Na2Re2NiO7 (Cmcm)

The starting structure is that of Li2CaTa2O7 (Cmcm), with Ca replaced by Ni, Ta replaced by Re, and Li replaced by Na.

Method
VASP relaxed the atoms and the lattice in PBE+U, with PBE PAW potentials (O, Na_pv, Ni_pv, Re), a 520 eV cutoff, Gaussian smearing of 0.05 eV, U = 6.2 eV on Ni d and 5×5×4 k-points along the computed cell's own vectors. r2SCAN was run once at that geometry, with no U, from the same starting spins. The spins are collinear and spin–orbit coupling is left out, so no moment has an orbital part. An atom's moment is the part within a sphere round it, so the atoms' moments needn't add up to the cell's. In a test, such moments on V to Ni lay typically 0.2 to 0.4 μB from measured ordered moments. In a test, a search of spin orders like the one below ended with antiparallel spins for three in four known antiferromagnets, and with parallel ones for seven in eight ferromagnets.

Computing times, on virtual CPUs of a shared Intel Xeon server
Method | k-points | Work | Runs | Total CPU time
PBE+U (VASP) | 5×5×4 | 1 cell of 24 atoms, relaxed | 14 | 50 h
r2SCAN (VASP) | 5×5×4 | 1 cell of 24 atoms, fixed geometry | 1 | 14 h
A total includes any relaxation, mostly from another method's geometry, and further runs for band edges, spin states, other properties or references, whose cells and meshes can differ.

The atoms moved far, or the cell changed much in shape, as it relaxed. So its bonds may not be those of the starting structure. In a metal, r2SCAN tends to overstate moments. The PBE+U formation energy is against the pure elements, each relaxed by the same method but with no U on Ni. It includes the fitted corrections of Wang et al. (2021) that the Materials Project uses: −0.687 eV for each O and −2.541 eV for each Ni. In a test on known compounds, such values lay typically 0.05 eV per atom from measured enthalpies, and over 0.18 in one case of ten. It doesn't show whether the crystal is stable against other compounds.

Results
Net spin moment of the 24-atom cell: PBE+U gives 0.00 μB, r2SCAN gives 0.00 μB
Formation energy: PBE+U gives −1.728 eV/atom
Volume: PBE+U gives 12.68 Å³ per atom

In PBE+U the state given has antiparallel spins that cancel, and no gap or one of under 0.1 eV. Its spins started with sizes of 3 μB on Ni. The crystal was first relaxed from a start with parallel spins, and one other pattern of signs was then tried at that geometry. That lay 19 meV per atom of Ni below the first state, so it was relaxed in its turn and is the one given. The first had parallel spins, with a net moment of 3.44 μB for this cell. An order that wasn't tried may lie lower. The relaxation kept the symmetry of the atoms and their starting spins. Any distortions of under 0.02 Å were then averaged out.

Structure
The crystal is orthorhombic (Cmcm). Its 24-atom cell in JSON:
{"lattice_angstrom": [[9.666, -2.81, 0.0], [9.666, 2.81, 0.0], [0.0, 0.0, 5.6003]], "species": ["O", "O", "O", "O", "O", "O", "O", "O", "O", "O", "O", "O", "O", "O", "Na", "Na", "Na", "Na", "Ni", "Ni", "Re", "Re", "Re", "Re"], "fractional": [[0.3127, 0.6873, 0.25], [0.6873, 0.3127, 0.75], [0.0002, 0.6091, 0.25], [0.6091, 0.0002, 0.75], [0.9998, 0.3909, 0.75], [0.3909, 0.9998, 0.25], [0.3904, 0.3904, 0.5], [0.3904, 0.3904, 0.0], [0.6096, 0.6096, 0.5], [0.6096, 0.6096, 0.0], [0.9253, 0.9253, 0.5], [0.9253, 0.9253, 0.0], [0.0747, 0.0747, 0.5], [0.0747, 0.0747, 0.0], [0.7342, 0.7342, 0.5], [0.7342, 0.7342, 0.0], [0.2658, 0.2658, 0.5], [0.2658, 0.2658, 0.0], [0.9211, 0.0789, 0.25], [0.0789, 0.9211, 0.75], [0.172, 0.6273, 0.25], [0.6273, 0.172, 0.75], [0.828, 0.3727, 0.75], [0.3727, 0.828, 0.25]]}

Spin moments in μB, in the same order of atoms:
PBE+U: 0.02 −0.02 0.01 −0.01 −0.01 0.01 0.00 0.00 0.00 0.00 0.00 0.00 0.00 0.00 0.00 0.00 0.00 0.00 1.73 −1.73 0.49 −0.49 −0.49 0.49
r2SCAN: 0.01 −0.01 0.04 −0.04 −0.04 0.04 0.00 0.00 0.00 0.00 0.00 0.00 0.00 0.00 0.00 0.00 0.00 0.00 1.59 −1.59 0.97 −0.97 −0.97 0.97